Computed properties of La3Ga2Ge4 (C2/m)

The starting structure is a calculated one from the Alexandria database (agm005596381).

How was it computed?
Our DFT code relaxed the cell in r2SCAN, with our DFT code's soft PAW datasets, plane waves to 500 eV, Gaussian smearing of 0.1 eV. A copy was also relaxed with PBEsol (our DFT code) and the machine-learned potential PET-MAD-S 1.6.

Computing times, on virtual CPUs of a shared AMD EPYC server
Method | k-points | One run
r2SCAN (our DFT code) | 8×8×4 | 63 s on 2 CPUs
PBEsol (our DFT code) | 8×8×4 | 72 s on 1 CPU
r2SCAN+SOC (our DFT code) | 8×8×4 | 99 s on 4 CPUs
HSE06 (our DFT code) | 8×8×4 | 63 s on 8 CPUs
HISS (our DFT code) | 8×8×4 | 70 s on 8 CPUs
PET-MAD-S 1.6 | n/a | under 1 s on 1 CPU
One run is the wall time to compute the 9-atom cell from scratch, at fixed geometry with those k-points, plus any analysis of its bands, orbitals and charges, which differs between methods.

The density of states is a broadened average over interpolated bands, and can be 20% or more from the value at the Fermi level itself.

Where are the atoms?
The crystal is monoclinic, C2/m (No. 12), with a = 11.696 Å, b = 4.262 Å, c = 8.647 Å, β = 96.3°. Its sites are Ga 4i (0.6385, 0, 0.308); Ge 4i (0.0325, 0, 0.364), 4i (0.7000, 0, 0.036); La 2a (0, 0, 0), 4i (0.3324, 0, 0.331).

What does the calculation predict?
Property | Method and value
Formation energy (eV/atom) | r2SCAN gives −0.798, PBEsol gives −0.755, PET-MAD-S 1.6 gives −0.783
Volume per atom (Å³) | r2SCAN gives 23.80, PBEsol gives 22.88, PET-MAD-S 1.6 gives 23.79
Bulk modulus (GPa) | PBEsol gives 71, PET-MAD-S 1.6 gives 57
Density of states at E_F (states/eV per atom) | r2SCAN gives 0.39, PBEsol gives 0.46
Shear modulus (GPa) | PBEsol gives 30, PET-MAD-S 1.6 gives 30
Debye temperature from elasticity (K) | PBEsol gives 245, PET-MAD-S 1.6 gives 245

It has no band gap in r2SCAN, and the states at the Fermi level are mainly La d and Ge p. It has none in HSE06 or HISS either. PBEsol in the program GPAW has no result, as it didn't converge within the allowed steps. LDA in the program GPAW has no result, as it didn't converge within the allowed steps.

What is known of its stability?
At 0 K, PBEsol finds no imaginary vibration at the zone centre.